Trigonal Mo3W5N8 from first principles

Mo3W5N8 was modelled from MoN (P63mc) by replacing 62.5% of the Mo by W in an ordered pattern, then rearranging the W and Mo atoms into a pattern of space group P-3m1.

Method
The geometry is from PBE (VASP, 520 eV cutoff) under symmetry constraints. Values from the machine-learned potential PET-OMat-S follow a separate relaxation.

Computing times, on virtual CPUs of a shared server
Method | k-points | One run
PBE (VASP) | 7×7×6 | 3.4 min on 2 CPUs
r2SCAN (VASP) | 7×7×6 | 6.5 min on 2 CPUs
PET-OMat-S | n/a | under 1 s on 1 CPU
One run is the wall time to compute the 16-atom cell from scratch, at fixed geometry with those k-points, plus any analysis of its bands, orbitals and charges, which differs between methods.

A machine-learned potential finds that this structure, once disturbed, distorts and gains at least 7 meV per atom. The density of states is a broadened average over interpolated bands, and can be 20% or more from the value at the Fermi level itself.

Structure
data_Mo3W5N8
_symmetry_space_group_name_H-M 'P-3m1'
_symmetry_Int_Tables_number 164
_cell_length_a 5.711
_cell_length_b 5.711
_cell_length_c 5.767
_cell_angle_alpha 90
_cell_angle_beta 90
_cell_angle_gamma 120
loop_
_atom_site_label
_atom_site_fract_x
_atom_site_fract_y
_atom_site_fract_z
N1 0.3333 0.6667 0.2518
N2 0.3312 0.1656 0.2505
W1 0 0 0
W2 0 0.5 0.5
Mo1 0 0.5 0
W3 0 0 0.5

Properties
Property | PBE | PET-OMat-S
Formation energy (eV/atom) | −0.281 | −0.357
Volume per atom (Å³) | 10.18 | 10.14
Bulk modulus (GPa) | n/a | 355
Density of states within 0.4 eV of E_F (states/eV per atom) | 0.44 | n/a

It has no band gap in PBE, and the states at the Fermi level are mainly W d and Mo d.

Stability
At 0 K, PET-OMat-S finds it unstable, with imaginary vibration at the zone centre (down to 68i cm⁻¹). In PBE another ordering, of space group Cm, lies 8 meV/atom lower.